Relaxed structures: GeSiN2O

Biaxial strain was applied to GeSiN2O in the (010) plane. Positive strain is tensile. Indices refer to the conventional cell of the ordered crystal (P21). The atoms and the rest of the lattice relaxed, so that the only stress is the imposed one.

GeSiN2O (P21), -1.5% biaxial strain in the (010) plane, relaxed in PBEsol (VASP):
{"group": "P2_1", "cell": {"a": 5.292, "b": 5.001, "c": 5.308, "beta": 116.74}, "sites": [["Ge", "2a", 0.0204, 0.2249, 0.675], ["N", "2a", 0.0842, 0.8675, 0.6736], ["N", "2a", 0.346, 0.3875, 0.9272], ["O", "2a", 0.2539, 0.8003, 0.2364], ["Si", "2a", 0.3345, 0.727, 0.9816]]}

GeSiN2O (P21), -0.75% biaxial strain in the (010) plane, relaxed in PBEsol (VASP):
{"group": "P2_1", "cell": {"a": 5.332, "b": 4.995, "c": 5.348, "beta": 116.74}, "sites": [["Ge", "2a", 0.0221, 0.2255, 0.6759], ["N", "2a", 0.0883, 0.8684, 0.6716], ["N", "2a", 0.3476, 0.388, 0.9237], ["O", "2a", 0.2456, 0.7982, 0.2279], ["Si", "2a", 0.3337, 0.7273, 0.9797]]}

GeSiN2O (P21), +0.75% biaxial strain in the (010) plane, relaxed in PBEsol (VASP):
{"group": "P2_1", "cell": {"a": 5.412, "b": 4.979, "c": 5.429, "beta": 116.74}, "sites": [["Ge", "2a", 0.0251, 0.2268, 0.6776], ["N", "2a", 0.0959, 0.8702, 0.668], ["N", "2a", 0.3508, 0.3889, 0.9173], ["O", "2a", 0.2296, 0.7935, 0.2115], ["Si", "2a", 0.332, 0.7279, 0.9764]]}

GeSiN2O (P21), +1.5% biaxial strain in the (010) plane, relaxed in PBEsol (VASP):
{"group": "P2_1", "cell": {"a": 5.453, "b": 4.969, "c": 5.469, "beta": 116.74}, "sites": [["Ge", "2a", 0.0261, 0.2276, 0.6783], ["N", "2a", 0.0992, 0.8709, 0.6665], ["N", "2a", 0.3521, 0.3893, 0.9145], ["O", "2a", 0.2226, 0.7913, 0.2043], ["Si", "2a", 0.3313, 0.7283, 0.9751]]}

GeSiN2O (P21), +1.5% biaxial strain in the (010) plane, other dimensions held, relaxed in PBEsol (VASP):
{"group": "P2_1", "cell": {"a": 5.453, "b": 4.987, "c": 5.469, "beta": 116.74}, "sites": [["Ge", "2a", 0.0268, 0.2274, 0.6783], ["N", "2a", 0.0999, 0.8717, 0.6662], ["N", "2a", 0.3524, 0.3901, 0.9138], ["O", "2a", 0.2215, 0.7897, 0.2034], ["Si", "2a", 0.3312, 0.7283, 0.9747]]}
